CaMgSn2O6 (R3)

CaMgSn2O6 was modelled from CaSnO3 (R-3) by replacing 50% of the Ca by Mg in an ordered pattern.

How was it computed?
Structure relaxed by r2SCAN in our DFT code. Also run on that structure: the hybrid HSE06 (VASP). Relaxed separately: PBEsol (our DFT code).

Computing times, on virtual CPUs of a shared AMD EPYC server
Method | k-points | One run
r2SCAN (our DFT code) | 6×6×6 | 51 s on 1 CPU
PBEsol (our DFT code) | 6×6×6 | 50 s on 1 CPU
mTASK (VASP) | 6×6×6 | not given
r2SCAN+D3(BJ) (our DFT code) | 6×6×6 | 2.1 min on 1 CPU
HSE06 (VASP) | 3×3×3 | not given
HSEsol (VASP) | 3×3×3 | not given
HSE06+BSE (VASP) | 5×5×5 | not given
One run is the wall time to compute the 10-atom cell from scratch, at fixed geometry with those k-points, plus any analysis of its bands, orbitals and charges, which differs between methods. The time of a method with +BSE in its name includes its semilocal bands and screening, but not the run whose gap it borrows.

Where are the atoms?
{"space_group": "R3 (No. 146, hexagonal axes)", "abc_angstrom": [5.404, 5.404, 14.523], "angles": [90, 90, 120], "sites": [["O", "9b", 0.0475, 0.3078, 0.2518], ["O", "9b", 0.3556, 0.3321, 0.0772], ["Mg", "3a", 0, 0, 0.1432], ["Ca", "3a", 0, 0, 0.8667], ["Sn", "3a", 0, 0, 0.3503], ["Sn", "3a", 0, 0, 0.6526]]}

Ca has 6 O at 2.26 to 2.45 Å; Mg has 6 O at 2.09 to 2.21 Å; Sn has 6 O at 2.03 to 2.14 Å.

What does the calculation predict?
Property | r2SCAN | HSE06 | PBEsol
Band gap (eV) | 3.47 | 4.47 | 2.73
Formation energy (eV/atom) | −2.384 | n/a | −2.241
Volume per atom (Å³) | 12.24 | n/a | 12.26
Mean static permittivity | 10.3 | n/a | 11.0
Bulk modulus (GPa) | n/a | n/a | 136
Harmonic-mean electron mass (m_e) | 0.339 | n/a | 0.314

In r2SCAN the gap is indirect; the valence edge is mainly O p. Excitons were added by the Bethe-Salpeter equation (HSE06+BSE, in VASP), on PBEsol bands moved rigidly to the gap of HSE06. The equation's k-mesh and limited bands can put its refractive index 5% off, or 10% near the absorption edge. HSE06's gap is often 1 to 3 eV too narrow in a wide-gap crystal, and about 1 eV in a thin film, which puts the excitons too low by as much, and an index up to 15% too high. In HSE06+BSE, the mean refractive index at 589 nm is 2.04.

What is known of its stability?
At 0 K, r2SCAN finds no imaginary vibration at the zone centre. Its r2SCAN energy of mixing from CaSnO3 and MgSnO3 in the R-3 structure is +14 meV/atom.